Relaxed structures: AgBr

In AgBr, every Ag atom was replaced by Li, Na or Au. Each began in the structure of AgBr, and the atoms and the lattice relaxed within its symmetry.

AgBr (Fm-3m), relaxed in PBE+D3(BJ) (GPAW):
{"group": "Fm-3m", "cell": {"a": 5.738}, "sites": [["Ag", "4a", 0, 0, 0], ["Br", "4b", 0, 0, 0.5]]}

AgBr (Fm-3m), relaxed in r2SCAN+SOC (VASP):
{"group": "Fm-3m", "cell": {"a": 5.782}, "sites": [["Ag", "4a", 0, 0, 0], ["Br", "4b", 0, 0, 0.5]]}

AgBr (Fm-3m), relaxed in WC (SIESTA):
{"group": "Fm-3m", "cell": {"a": 5.694}, "sites": [["Ag", "4a", 0, 0, 0], ["Br", "4b", 0, 0, 0.5]]}

LiBr (Fm-3m), relaxed in r2SCAN (our DFT code):
{"group": "Fm-3m", "cell": {"a": 5.48}, "sites": [["Br", "4b", 0, 0, 0.5], ["Li", "4a", 0, 0, 0]]}

LiBr (Fm-3m), relaxed in PBE+D3(BJ) (GPAW):
{"group": "Fm-3m", "cell": {"a": 5.386}, "sites": [["Br", "4b", 0, 0, 0.5], ["Li", "4a", 0, 0, 0]]}

LiBr (Fm-3m), relaxed in r2SCAN+SOC (VASP):
{"group": "Fm-3m", "cell": {"a": 5.478}, "sites": [["Br", "4b", 0, 0, 0.5], ["Li", "4a", 0, 0, 0]]}

LiBr (Fm-3m), relaxed in WC (SIESTA):
{"group": "Fm-3m", "cell": {"a": 5.446}, "sites": [["Br", "4b", 0, 0, 0.5], ["Li", "4a", 0, 0, 0]]}

NaBr (Fm-3m), relaxed in PBE+D3(BJ) (GPAW):
{"group": "Fm-3m", "cell": {"a": 5.898}, "sites": [["Br", "4b", 0, 0, 0.5], ["Na", "4a", 0, 0, 0]]}

NaBr (Fm-3m), relaxed in r2SCAN+SOC (VASP):
{"group": "Fm-3m", "cell": {"a": 5.932}, "sites": [["Br", "4b", 0, 0, 0.5], ["Na", "4a", 0, 0, 0]]}

AuBr (Fm-3m), unstable to distortion according to a learned potential, relaxed in r2SCAN (our DFT code):
{"group": "Fm-3m", "cell": {"a": 5.75}, "sites": [["Au", "4a", 0, 0, 0], ["Br", "4b", 0, 0, 0.5]]}

AuBr (Fm-3m), unstable to distortion according to a learned potential, relaxed in PBE (VASP):
{"group": "Fm-3m", "cell": {"a": 5.779}, "sites": [["Au", "4a", 0, 0, 0], ["Br", "4b", 0, 0, 0.5]]}

AuBr (Fm-3m), unstable to distortion according to a learned potential, relaxed in PBE+D3(BJ) (GPAW):
{"group": "Fm-3m", "cell": {"a": 5.706}, "sites": [["Au", "4a", 0, 0, 0], ["Br", "4b", 0, 0, 0.5]]}

AuBr (Fm-3m), unstable to distortion according to a learned potential, relaxed in r2SCAN+SOC (VASP):
{"group": "Fm-3m", "cell": {"a": 5.733}, "sites": [["Au", "4a", 0, 0, 0], ["Br", "4b", 0, 0, 0.5]]}

AuBr (Fm-3m), unstable to distortion according to a learned potential, relaxed in WC (SIESTA):
{"group": "Fm-3m", "cell": {"a": 5.683}, "sites": [["Au", "4a", 0, 0, 0], ["Br", "4b", 0, 0, 0.5]]}

NaBr (Fm-3m), held on the lattice of AgBr, relaxed in r2SCAN (our DFT code):
{"group": "Fm-3m", "cell": {"a": 5.785}, "sites": [["Br", "4b", 0, 0, 0.5], ["Na", "4a", 0, 0, 0]]}

NaBr (Fm-3m), held on the lattice of AgBr, relaxed in PBE+D3(BJ) (GPAW):
{"group": "Fm-3m", "cell": {"a": 5.739}, "sites": [["Br", "4b", 0, 0, 0.5], ["Na", "4a", 0, 0, 0]]}

NaBr (Fm-3m), held on the lattice of AgBr, relaxed in r2SCAN+SOC (VASP):
{"group": "Fm-3m", "cell": {"a": 5.782}, "sites": [["Br", "4b", 0, 0, 0.5], ["Na", "4a", 0, 0, 0]]}

NaBr (Fm-3m), held on the lattice of AgBr, relaxed in WC (SIESTA):
{"group": "Fm-3m", "cell": {"a": 5.694}, "sites": [["Br", "4b", 0, 0, 0.5], ["Na", "4a", 0, 0, 0]]}
